Relaxed structures: Al2PSb

In Al2PSb, one Sb atom in 7 was replaced by Si, Ge or Sn. All runs used one cell of 28 atoms, in which the atoms and the lattice relaxed.

Si substituting for Sb in Al2PSb (R3m), 1 in 7, relaxed in PBEsol (VASP):
{"group": "R3", "cell": {"a": 10.726, "c": 20.311}, "sites": [["Al", "3a", 0, 0, 0.143], ["Al", "3a", 0, 0, 0.6525], ["Al", "9b", 0.0421, 0.8253, 0.3171], ["Al", "9b", 0.048, 0.8086, 0.8009], ["Al", "9b", 0.1424, 0.4292, 0.1354], ["Al", "9b", 0.1439, 0.4283, 0.6527], ["P", "3a", 0, 0, 0.7686], ["P", "9b", 0.0466, 0.81, 0.4339], ["P", "9b", 0.1438, 0.4303, 0.769], ["Sb", "9b", 0.0492, 0.807, 0.932], ["Sb", "9b", 0.1441, 0.4243, 0.2663], ["Si", "3a", 0, 0, 0.2638]]}

Si substituting for Sb in Al2PSb (R3m), 1 in 7, relaxed in r2SCAN (VASP):
{"group": "R3", "cell": {"a": 10.75, "c": 20.323}, "sites": [["Al", "3a", 0, 0, 0.3477], ["Al", "3a", 0, 0, 0.8564], ["Al", "9b", 0.0466, 0.2375, 0.5313], ["Al", "9b", 0.049, 0.2382, 0.0139], ["Al", "9b", 0.142, 0.7144, 0.8656], ["Al", "9b", 0.1581, 0.7093, 0.3499], ["P", "3a", 0, 0, 0.2318], ["P", "9b", 0.0471, 0.2366, 0.8978], ["P", "9b", 0.1434, 0.7133, 0.233], ["Sb", "9b", 0.0522, 0.242, 0.4002], ["Sb", "9b", 0.1408, 0.7161, 0.7344], ["Si", "3a", 0, 0, 0.7354]]}

Si substituting for Sb in Al2PSb (R3m), 1 in 7, relaxed in PBE (CP2K):
{"group": "R3", "cell": {"a": 10.833, "c": 20.46}, "sites": [["Al", "3a", 0, 0, 0.1437], ["Al", "3a", 0, 0, 0.6522], ["Al", "9b", 0.0426, 0.8252, 0.3166], ["Al", "9b", 0.0479, 0.8087, 0.8011], ["Al", "9b", 0.1424, 0.4293, 0.1354], ["Al", "9b", 0.1443, 0.4284, 0.6525], ["P", "3a", 0, 0, 0.7683], ["P", "9b", 0.0465, 0.81, 0.4335], ["P", "9b", 0.1439, 0.4302, 0.7689], ["Sb", "9b", 0.0497, 0.8074, 0.9325], ["Sb", "9b", 0.1436, 0.4246, 0.2666], ["Si", "3a", 0, 0, 0.2646]]}

Ge substituting for Sb in Al2PSb (R3m), 1 in 7, relaxed in PBEsol (VASP):
{"group": "R3", "cell": {"a": 10.736, "c": 20.31}, "sites": [["Al", "3a", 0, 0, 0.4291], ["Al", "3a", 0, 0, 0.9189], ["Al", "9b", 0.0467, 0.2375, 0.1027], ["Al", "9b", 0.0487, 0.2384, 0.5855], ["Al", "9b", 0.1421, 0.7147, 0.437], ["Al", "9b", 0.1573, 0.7092, 0.9209], ["Ge", "3a", 0, 0, 0.3079], ["P", "3a", 0, 0, 0.8027], ["P", "9b", 0.0469, 0.2366, 0.4692], ["P", "9b", 0.1432, 0.7134, 0.8041], ["Sb", "9b", 0.0528, 0.242, 0.9717], ["Sb", "9b", 0.1405, 0.7157, 0.3059]]}

Ge substituting for Sb in Al2PSb (R3m), 1 in 7, relaxed in r2SCAN (VASP):
{"group": "R3", "cell": {"a": 10.76, "c": 20.331}, "sites": [["Al", "3a", 0, 0, 0.4287], ["Al", "3a", 0, 0, 0.9192], ["Al", "9b", 0.0468, 0.2376, 0.1028], ["Al", "9b", 0.0489, 0.2384, 0.5855], ["Al", "9b", 0.1421, 0.7145, 0.4369], ["Al", "9b", 0.1566, 0.7098, 0.9211], ["Ge", "3a", 0, 0, 0.3072], ["P", "3a", 0, 0, 0.8031], ["P", "9b", 0.0471, 0.2368, 0.4693], ["P", "9b", 0.1433, 0.7134, 0.8043], ["Sb", "9b", 0.0519, 0.2416, 0.9717], ["Sb", "9b", 0.1411, 0.7159, 0.3057]]}

Ge substituting for Sb in Al2PSb (R3m), 1 in 7, relaxed in PBE (CP2K):
{"group": "R3", "cell": {"a": 10.846, "c": 20.482}, "sites": [["Al", "3a", 0, 0, 0.3478], ["Al", "3a", 0, 0, 0.858], ["Al", "9b", 0.0467, 0.2376, 0.5313], ["Al", "9b", 0.049, 0.2386, 0.0144], ["Al", "9b", 0.1422, 0.7147, 0.8654], ["Al", "9b", 0.1564, 0.7097, 0.3495], ["Ge", "3a", 0, 0, 0.7359], ["P", "3a", 0, 0, 0.2317], ["P", "9b", 0.0471, 0.2369, 0.8981], ["P", "9b", 0.1432, 0.7134, 0.2328], ["Sb", "9b", 0.0523, 0.2417, 0.4001], ["Sb", "9b", 0.1411, 0.7161, 0.734]]}

Sn substituting for Sb in Al2PSb (R3m), 1 in 7, relaxed in PBEsol (VASP):
{"group": "R3", "cell": {"a": 10.789, "c": 20.459}, "sites": [["Al", "3a", 0, 0, 0.2778], ["Al", "3a", 0, 0, 0.7954], ["Al", "9b", 0.0457, 0.814, 0.4632], ["Al", "9b", 0.0491, 0.8101, 0.945], ["Al", "9b", 0.1417, 0.4266, 0.7943], ["Al", "9b", 0.1428, 0.4281, 0.278], ["P", "3a", 0, 0, 0.9115], ["P", "9b", 0.0479, 0.8088, 0.579], ["P", "9b", 0.1421, 0.4279, 0.9099], ["Sb", "9b", 0.0485, 0.8087, 0.0755], ["Sb", "9b", 0.145, 0.4268, 0.4085], ["Sn", "3a", 0, 0, 0.4054]]}

Sn substituting for Sb in Al2PSb (R3m), 1 in 7, relaxed in r2SCAN (VASP):
{"group": "R3", "cell": {"a": 10.818, "c": 20.48}, "sites": [["Al", "3a", 0, 0, 0.1352], ["Al", "3a", 0, 0, 0.6521], ["Al", "9b", 0.0461, 0.8129, 0.3202], ["Al", "9b", 0.0489, 0.8101, 0.8022], ["Al", "9b", 0.1419, 0.4269, 0.6514], ["Al", "9b", 0.1427, 0.4281, 0.1352], ["P", "3a", 0, 0, 0.7682], ["P", "9b", 0.0479, 0.8087, 0.4359], ["P", "9b", 0.142, 0.4278, 0.7668], ["Sb", "9b", 0.0484, 0.809, 0.9328], ["Sb", "9b", 0.1445, 0.4271, 0.2658], ["Sn", "3a", 0, 0, 0.2633]]}

Sn substituting for Sb in Al2PSb (R3m), 1 in 7, relaxed in PBE (CP2K):
{"group": "R3", "cell": {"a": 10.907, "c": 20.62}, "sites": [["Al", "3a", 0, 0, 0.2781], ["Al", "3a", 0, 0, 0.7949], ["Al", "9b", 0.0461, 0.8131, 0.4629], ["Al", "9b", 0.049, 0.8102, 0.9451], ["Al", "9b", 0.1417, 0.4268, 0.7941], ["Al", "9b", 0.1427, 0.4282, 0.278], ["P", "3a", 0, 0, 0.911], ["P", "9b", 0.0478, 0.8086, 0.5786], ["P", "9b", 0.1421, 0.4278, 0.9096], ["Sb", "9b", 0.0483, 0.8089, 0.076], ["Sb", "9b", 0.1446, 0.4271, 0.4089], ["Sn", "3a", 0, 0, 0.4064]]}
